Sr2CaAu2 (P4/mbm)

The starting structure is a calculated one from the Alexandria database (agm002967272).

We optimised the atoms and lattice with plane-wave PBEsol in our DFT code, keeping the symmetry. For comparison we relaxed it with the machine-learned potential MACE-MPA-0.

Computing times, on virtual CPUs of a shared AMD EPYC server
Method | k-points | One run
PBEsol (our DFT code) | 4×4×7 | 40 s on 1 CPU
r2SCAN (VASP) | 4×4×7 | not given
MS-PBEl (VASP) | 4×4×7 | not given
HSE06 (our DFT code) | 4×4×7 | 71 s on 6 CPUs
MACE-MPA-0 | n/a | under 1 s on 1 CPU
One run is the wall time to compute the 10-atom cell from scratch, at fixed geometry with those k-points, plus any analysis of its bands, orbitals and charges, which differs between methods.

The density of states is a broadened average over interpolated bands, and can be 20% or more from the value at the Fermi level itself.

data_Sr2CaAu2
_symmetry_space_group_name_H-M 'P4/mbm'
_symmetry_Int_Tables_number 127
_cell_length_a 8.09
_cell_length_b 8.09
_cell_length_c 4.491
_cell_angle_alpha 90
_cell_angle_beta 90
_cell_angle_gamma 90
loop_
_atom_site_label
_atom_site_fract_x
_atom_site_fract_y
_atom_site_fract_z
Ca1 0 0 0.5
Sr1 0.3347 0.1653 0
Au1 0.1309 0.3691 0.5

Property | PBEsol | MACE-MPA-0
Formation energy (eV/atom) | −0.641 | −0.678
Volume per atom (Å³) | 29.39 | 31.43
Bulk modulus (GPa) | 40 | 31
Density of states at E_F (states/eV per atom) | 0.61 | n/a
Shear modulus (GPa) | 17 | 14
Debye temperature from elasticity (K) | 168 | 155
Highest phonon at Γ (cm⁻¹) | 168 | 134

It has no band gap in PBEsol. It has none in HSE06 either.

At 0 K, PBEsol finds no imaginary vibration at the zone centre.